Mg3Cd2Zn3O8 (P3m1)

The starting structure is that of CdZn3O4 (P3m1), with 1/2 of the Zn replaced by Mg in one ordered arrangement.

The geometry is from PBE (GPAW, 800 eV cutoff) under symmetry constraints. Single-point runs followed with the hybrid HSE06@PBE (GPAW) and r2SCAN (VASP). Values from the machine-learned potential MACE-MPA-0 follow a separate relaxation.

Computing times, on virtual CPUs of a shared server
Method | k-points | One run
PBE (GPAW) | 9×9×1 | 4.2 min on 8 CPUs
r2SCAN (VASP) | 9×9×1 | not given
HSE06@PBE (GPAW) | 5×5×1 | 5.4 min on 6 CPUs
MACE-MPA-0 | n/a | under 1 s on 1 CPU
One run is the wall time to compute the 16-atom cell from scratch, at fixed geometry with those k-points, plus any analysis of its bands, orbitals and charges, which differs between methods.

The crystal is trigonal (P3m1). Its primitive cell in POSCAR format:
Mg3Cd2Zn3O8
1.0
2.906 0 -1.6778
-2.906 0 -1.6778
0 21.8631 0
O Mg Zn Cd
8 3 3 2
Direct
0 0 0.4795
0 0 0.2169
0.3333 0.6667 0.333
0.3333 0.6667 0.0976
0 0 0.9805
0 0 0.7164
0.3333 0.6667 0.8343
0.3333 0.6667 0.5966
0.3333 0.6667 0.0066
0.3333 0.6667 0.2425
0.3333 0.6667 0.5055
0 0 0.1261
0 0 0.6251
0.3333 0.6667 0.7438
0 0 0.3773
0 0 0.8783

Mg has 4 O at 1.98 to 2.02 Å; Zn has 4 O at 1.98 to 2.04 Å; Cd has 4 O at 2.16 to 2.24 Å.

Property | Method and value
Band gap (eV) | PBE gives 0.68, HSE06@PBE gives 2.18, r2SCAN gives 1.06
Formation energy (eV/atom) | PBE gives −1.733, MACE-MPA-0 gives −1.883
Volume per atom (Å³) | PBE gives 13.32, MACE-MPA-0 gives 13.36
Bulk modulus (GPa) | MACE-MPA-0 gives 105
Harmonic-mean electron mass (m_e) | PBE gives 0.194, r2SCAN gives 0.240
Harmonic-mean hole mass (m_e) | PBE gives 0.75, r2SCAN gives 0.88

In PBE the gap is direct; the valence edge is mainly O p.

At 0 K, MACE-MPA-0 finds no imaginary vibration in a supercell of 64 atoms.